YBiO4 (C2/c)

YBiO4 was modelled from LaBiO4 (C2/c) by replacing La by Y.

Structure relaxed by r2SCAN in our DFT code. Also run on that structure: the hybrid HSE06 (our DFT code).

Computing times, on virtual CPUs of a shared AMD EPYC server
Method | k-points | One run
r2SCAN (our DFT code) | 5×5×7 | 72 s on 1 CPU
M11-L (VASP) | 5×5×7 | not given
mBJ (VASP) | 5×5×7 | not given
HSE06 (our DFT code) | 3×3×4 | 61 s on 1 CPU
DD-r2SCANH (our DFT code) | 3×3×4 | 76 s on 1 CPU
One run is the wall time to compute the 12-atom cell from scratch, at fixed geometry with those k-points, plus any analysis of its bands, orbitals and charges, which differs between methods. One run of DD-r2SCANH (our DFT code) leaves out the run for its permittivity.

Spin-orbit coupling is left out of the properties listed below, though the crystal holds Bi. For the thermal conductivity, force constants were fitted to randomly displaced supercells, with k-meshes of their own, for the phonons' Boltzmann equation with three-phonon, four-phonon and isotope scattering. The crystal is perfect, ordered and at its 0 K volume, and conduction and scattering by electrons are left out. With r2SCAN or PBEsol, half of about 90 measured crystals came within a fifth and nine in ten within a factor of 2, not counting the softest and most anharmonic, for which no value is given. Heat that tunnels between modes is added, by Wigner's formula.

The crystal is monoclinic (C2/c). Its primitive cell in extended XYZ format, in Å:
12
Lattice="3.6081 -5.5561 -0.077 3.6081 5.5561 -0.077 -3.3579 0 4.0197" pbc="T T T"
O 2.628 -2.42 2.586
O 1.23 2.42 1.28
O -0.449 -2.42 3.29
O 4.307 2.42 0.576
O 4.602 -0.31 0.826
O -0.743 0.31 3.039
O 0.935 -0.31 1.03
O 2.923 0.31 2.836
Y 2.769 -4.054 0.928
Y 1.09 4.054 2.938
Bi 2.769 1.151 0.928
Bi 1.09 -1.151 2.938

Method | Band gap (eV) | Formation energy (eV/atom) | Volume per atom (Å³) | Mean lattice thermal conductivity at 300 K (W/(m K))
r2SCAN | 1.23 | −2.209 | 13.19 | 4.00
HSE06 | 2.23 | n/a | n/a | n/a

In r2SCAN the gap is indirect; the valence edge is mainly O p; the conduction edge is mainly O p and Bi s. In ABINIT, PBEsol gives a band gap of 0.63 eV (while in our DFT code it gives 0.72 eV). Local-orbital PBEsol in the program SIESTA disagrees on the band gap, giving 0.38 eV. The machine-learned potential PET-MAD-S 1.6+D3(BJ) has no result, as it relaxes the parent to another structure.

At 0 K, r2SCAN finds no imaginary vibration at the zone centre.